Relaxed structures: Ba2STe

The crystal structure of Ba2STe was changed from R-3m to R3m or P4/mmm. The composition was held, and the atoms and the lattice relaxed within each structure's symmetry.

Ba2STe (R-3m), relaxed in r2SCAN (VASP):
{"group": "R-3m", "cell": {"a": 4.751, "c": 23.456}, "sites": [["Ba", "6c", 0, 0, 0.2424], ["S", "3b", 0, 0, 0.5], ["Te", "3a", 0, 0, 0]]}

Ba2STe (R-3m), relaxed in PBEsol (GPAW):
{"group": "R-3m", "cell": {"a": 4.684, "c": 23.172}, "sites": [["Ba", "6c", 0, 0, 0.2423], ["S", "3b", 0, 0, 0.5], ["Te", "3a", 0, 0, 0]]}

Ba2STe (R-3m), relaxed in SOGGA (VASP):
{"group": "R-3m", "cell": {"a": 4.655, "c": 23.035}, "sites": [["Ba", "6c", 0, 0, 0.2422], ["S", "3b", 0, 0, 0.5], ["Te", "3a", 0, 0, 0]]}

Ba2STe (R-3m), relaxed in AM05 (Quantum ESPRESSO):
{"group": "R-3m", "cell": {"a": 4.708, "c": 23.298}, "sites": [["Ba", "6c", 0, 0, 0.2424], ["S", "3b", 0, 0, 0.5], ["Te", "3a", 0, 0, 0]]}

Ba2STe (R3m), relaxed in r2SCAN (VASP):
{"group": "R3m", "cell": {"a": 4.659, "c": 24.395}, "sites": [["Ba", "3a", 0, 0, 0.8172], ["Ba", "3a", 0, 0, 0.9999], ["S", "3a", 0, 0, 0.4073], ["Te", "3a", 0, 0, 0.5759]]}

Ba2STe (R3m), relaxed in PBEsol (GPAW):
{"group": "R3m", "cell": {"a": 4.595, "c": 24.076}, "sites": [["Ba", "3a", 0, 0, 0.183], ["Ba", "3a", 0, 0, 0.9999], ["S", "3a", 0, 0, 0.5925], ["Te", "3a", 0, 0, 0.4243]]}

Ba2STe (R3m), relaxed in SOGGA (VASP):
{"group": "R3m", "cell": {"a": 4.563, "c": 23.946}, "sites": [["Ba", "3a", 0, 0, 0.1831], ["Ba", "3a", 0, 0, 0.9998], ["S", "3a", 0, 0, 0.5924], ["Te", "3a", 0, 0, 0.4244]]}

Ba2STe (R3m), relaxed in AM05 (Quantum ESPRESSO):
{"group": "R3m", "cell": {"a": 4.621, "c": 24.174}, "sites": [["Ba", "3a", 0, 0, 0], ["Ba", "3a", 0, 0, 0.1829], ["S", "3a", 0, 0, 0.5925], ["Te", "3a", 0, 0, 0.4243]]}

Ba2STe (P4/mmm), relaxed in r2SCAN (VASP):
{"group": "P4/mmm", "cell": {"a": 4.792, "c": 6.782}, "sites": [["Ba", "1a", 0, 0, 0], ["Ba", "1d", 0.5, 0.5, 0.5], ["S", "1c", 0.5, 0.5, 0], ["Te", "1b", 0, 0, 0.5]]}

Ba2STe (P4/mmm), relaxed in AM05 (Quantum ESPRESSO):
{"group": "P4/mmm", "cell": {"a": 4.754, "c": 6.731}, "sites": [["Ba", "1a", 0, 0, 0], ["Ba", "1d", 0.5, 0.5, 0.5], ["S", "1c", 0.5, 0.5, 0], ["Te", "1b", 0, 0, 0.5]]}
